Relaxed structures: Mn2As

Films of Mn2As with (001) faces were cut to different thicknesses. Each has the bulk's composition, and bare surfaces. The in-plane lattice was held at the bulk's, and all atoms relaxed.

The (001) surface of Mn2As (P4/nmm), 6.3 Å film, spin-polarized, relaxed in PBE (GPAW) (doubtful):
6
Lattice="3.6126 0 0 0 3.6126 0 0 0 17.4568" pbc="T T F"
Mn 0 1.806 6.791
As 1.806 0 6.957
Mn 0 0 8.728
Mn 1.806 1.806 8.728
As 0 1.806 10.5
Mn 1.806 0 10.665

The (001) surface of Mn2As (P4/nmm), 12.6 Å film, spin-polarized, relaxed in PBE (GPAW):
12
Lattice="3.6126 0 0 0 3.6126 0 0 0 23.7769" pbc="T T F"
Mn 0 1.806 6.747
As 1.806 0 6.992
Mn 0 0 8.75
Mn 1.806 1.806 8.75
As 0 1.806 10.412
Mn 1.806 0 10.935
Mn 0 1.806 12.842
As 1.806 0 13.365
Mn 0 0 15.027
Mn 1.806 1.806 15.027
As 0 1.806 16.785
Mn 1.806 0 17.03

The (001) surface of Mn2As (P4/nmm), 19.0 Å film, spin-polarized, relaxed in PBE (GPAW):
18
Lattice="3.6126 0 0 0 3.6126 0 0 0 30.097" pbc="T T F"
Mn 0 1.806 6.74
As 1.806 0 6.987
Mn 0 0 8.744
Mn 1.806 1.806 8.744
As 0 1.806 10.404
Mn 1.806 0 10.948
Mn 0 1.806 12.832
As 1.806 0 13.388
Mn 0 0 15.049
Mn 1.806 1.806 15.049
As 0 1.806 16.709
Mn 1.806 0 17.265
Mn 0 1.806 19.149
As 1.806 0 19.693
Mn 0 0 21.353
Mn 1.806 1.806 21.353
As 0 1.806 23.11
Mn 1.806 0 23.357
